Relaxed structures: TiRhPtZn

Films of TiRhPtZn with (100) faces were cut to different thicknesses. Each has the bulk's composition, and bare surfaces. The in-plane lattice was held at the bulk's, and all atoms relaxed.

TiRhPtZn (I-4m2), relaxed in r2SCAN+SOC:
{"group": "I-4m2", "cell": {"a": 4.04, "c": 6.987}, "sites": [["Pt", "2c", 0, 0.5, 0.25], ["Rh", "2d", 0, 0.5, 0.75], ["Ti", "2a", 0, 0, 0], ["Zn", "2b", 0, 0, 0.5]]}

The (100) surface of TiRhPtZn (I-4m2), 4.0 Å film, relaxed in r2SCAN:
8
Lattice="6.9838 0 0 0 4.0432 0 0 0 15.003" pbc="T T F"
Zn 0.128 2.022 6.26
Pt 5.08 0 6.421
Rh 1.904 0 6.726
Ti 3.365 2.022 6.696
Ti 6.857 0 8.307
Rh 5.396 2.022 8.277
Pt 1.588 2.022 8.582
Zn 3.62 0 8.743

The (100) surface of TiRhPtZn (I-4m2), 4.0 Å film, relaxed in PBEsol:
8
Lattice="7.0018 0 0 0 4.006 0 0 0 15.003" pbc="T T F"
Zn 0.125 2.003 6.265
Pt 5.097 0 6.435
Rh 1.909 0 6.731
Ti 3.372 2.003 6.705
Ti 6.873 0 8.298
Rh 5.41 2.003 8.272
Pt 1.596 2.003 8.568
Zn 3.626 0 8.738

The (100) surface of TiRhPtZn (I-4m2), 4.0 Å film, relaxed in r2SCAN+SOC:
8
Lattice="6.9873 0 0 0 4.0398 0 0 0 15.003" pbc="T T F"
Zn 0.061 2.02 6.276
Pt 5.102 0 6.474
Rh 1.893 0 6.657
Ti 3.425 2.02 6.686
Ti 6.919 0 8.317
Rh 5.387 2.02 8.346
Pt 1.608 2.02 8.529
Zn 3.555 0 8.727

The (100) surface of TiRhPtZn (I-4m2), 6.0 Å film, relaxed in r2SCAN:
12
Lattice="6.9838 0 0 0 4.0432 0 0 0 17.0061" pbc="T T F"
Zn 6.947 2.022 6.275
Pt 5.198 0 6.55
Rh 1.684 0 6.586
Ti 3.572 2.022 6.552
Ti 0.056 0 8.503
Zn 3.477 0 8.503
Pt 1.768 2.022 8.503
Rh 5.291 2.022 8.503
Rh 1.684 0 10.42
Pt 5.198 0 10.457
Ti 3.572 2.022 10.454
Zn 6.947 2.022 10.731

The (100) surface of TiRhPtZn (I-4m2), 6.0 Å film, relaxed in PBEsol:
12
Lattice="7.0018 0 0 0 4.006 0 0 0 17.0061" pbc="T T F"
Zn 6.975 2.003 6.309
Rh 1.716 0 6.597
Pt 5.226 0 6.57
Ti 3.554 2.003 6.569
Ti 0.044 0 8.503
Zn 3.489 0 8.503
Pt 1.762 2.003 8.503
Rh 5.274 2.003 8.503
Rh 1.716 0 10.409
Pt 5.226 0 10.436
Ti 3.554 2.003 10.437
Zn 6.975 2.003 10.697

The (100) surface of TiRhPtZn (I-4m2), 6.0 Å film, relaxed in r2SCAN+SOC:
12
Lattice="6.9873 0 0 0 4.0398 0 0 0 17.0061" pbc="T T F"
Zn 6.95 2.02 6.281
Rh 1.689 0 6.586
Pt 5.205 0 6.554
Ti 3.572 2.02 6.554
Ti 0.053 0 8.503
Zn 3.477 0 8.503
Pt 1.766 2.02 8.503
Rh 5.288 2.02 8.503
Rh 1.689 0 10.42
Pt 5.205 0 10.452
Ti 3.572 2.02 10.453
Zn 6.95 2.02 10.725

The (100) surface of TiRhPtZn (I-4m2), 8.0 Å film, relaxed in r2SCAN:
16
Lattice="6.9838 0 0 0 4.0432 0 0 0 19.0091" pbc="T T F"
Zn 6.954 2.022 6.24
Pt 5.216 0 6.537
Ti 3.544 2.022 6.541
Rh 1.707 0 6.582
Ti 0.014 0 8.444
Zn 3.495 0 8.499
Pt 1.742 2.022 8.495
Rh 5.263 2.022 8.494
Rh 1.771 0 10.515
Pt 5.234 0 10.514
Zn 0.003 2.022 10.51
Ti 3.506 2.022 10.565
Rh 5.199 2.022 12.427
Ti 0.052 0 12.468
Pt 1.724 2.022 12.472
Zn 3.462 0 12.769

The (100) surface of TiRhPtZn (I-4m2), 8.0 Å film, relaxed in PBEsol:
16
Lattice="7.0018 0 0 0 4.006 0 0 0 19.0091" pbc="T T F"
Zn 6.989 2.003 6.286
Rh 1.737 0 6.607
Pt 5.239 0 6.562
Ti 3.522 2.003 6.569
Ti 0.009 0 8.458
Zn 3.502 0 8.517
Pt 1.745 2.003 8.51
Rh 5.263 2.003 8.496
Rh 1.762 0 10.513
Pt 5.246 0 10.499
Zn 0.001 2.003 10.492
Ti 3.51 2.003 10.552
Ti 0.021 0 12.44
Pt 1.738 2.003 12.447
Rh 5.238 2.003 12.402
Zn 3.488 0 12.724

The (100) surface of TiRhPtZn (I-4m2), 8.0 Å film, relaxed in r2SCAN+SOC:
16
Lattice="6.9873 0 0 0 4.0398 0 0 0 19.0091" pbc="T T F"
Zn 6.949 2.02 6.247
Pt 5.217 0 6.546
Ti 3.557 2.02 6.542
Rh 1.701 0 6.584
Ti 0.018 0 8.445
Zn 3.496 0 8.501
Pt 1.748 2.02 8.491
Rh 5.263 2.02 8.498
Rh 1.77 0 10.511
Pt 5.241 0 10.518
Zn 0.003 2.02 10.508
Ti 3.512 2.02 10.564
Rh 5.194 2.02 12.425
Ti 0.063 0 12.467
Pt 1.723 2.02 12.463
Zn 3.456 0 12.762

The (100) surface of TiRhPtZn (I-4m2), 10.0 Å film, relaxed in r2SCAN:
20
Lattice="6.9838 0 0 0 4.0432 0 0 0 21.0121" pbc="T T F"
Zn 6.949 2.022 6.241
Pt 5.22 0 6.539
Ti 3.56 2.022 6.527
Rh 1.698 0 6.566
Ti 0.018 0 8.447
Zn 3.483 0 8.482
Pt 1.75 2.022 8.483
Rh 5.243 2.022 8.505
Rh 1.769 0 10.506
Pt 5.231 0 10.506
Zn 0.019 2.022 10.506
Ti 3.485 2.022 10.506
Zn 3.483 0 12.53
Pt 1.75 2.022 12.529
Rh 5.243 2.022 12.507
Ti 0.018 0 12.565
Rh 1.698 0 14.446
Pt 5.22 0 14.473
Ti 3.56 2.022 14.485
Zn 6.949 2.022 14.772

The (100) surface of TiRhPtZn (I-4m2), 10.0 Å film, relaxed in PBEsol:
20
Lattice="7.0018 0 0 0 4.006 0 0 0 21.0121" pbc="T T F"
Zn 6.992 2.003 6.299
Rh 1.75 0 6.6
Pt 5.245 0 6.57
Ti 3.519 2.003 6.574
Ti 0.008 0 8.469
Zn 3.499 0 8.514
Pt 1.743 2.003 8.508
Rh 5.247 2.003 8.513
Rh 1.759 0 10.506
Pt 5.253 0 10.506
Zn 0.004 2.003 10.506
Ti 3.495 2.003 10.506
Ti 0.008 0 12.543
Zn 3.499 0 12.498
Pt 1.743 2.003 12.504
Rh 5.247 2.003 12.499
Rh 1.75 0 14.412
Pt 5.245 0 14.442
Ti 3.519 2.003 14.439
Zn 6.992 2.003 14.713

The (100) surface of TiRhPtZn (I-4m2), 10.0 Å film, relaxed in r2SCAN+SOC:
20
Lattice="6.9873 0 0 0 4.0398 0 0 0 21.0121" pbc="T T F"
Zn 6.944 2.02 6.245
Pt 5.223 0 6.547
Ti 3.575 2.02 6.531
Rh 1.688 0 6.569
Ti 0.021 0 8.451
Zn 3.483 0 8.482
Pt 1.753 2.02 8.482
Rh 5.245 2.02 8.509
Rh 1.769 0 10.506
Pt 5.235 0 10.506
Zn 0.022 2.02 10.506
Ti 3.487 2.02 10.506
Zn 3.483 0 12.53
Pt 1.753 2.02 12.53
Rh 5.245 2.02 12.503
Ti 0.021 0 12.561
Rh 1.688 0 14.443
Pt 5.223 0 14.466
Ti 3.575 2.02 14.481
Zn 6.944 2.02 14.767
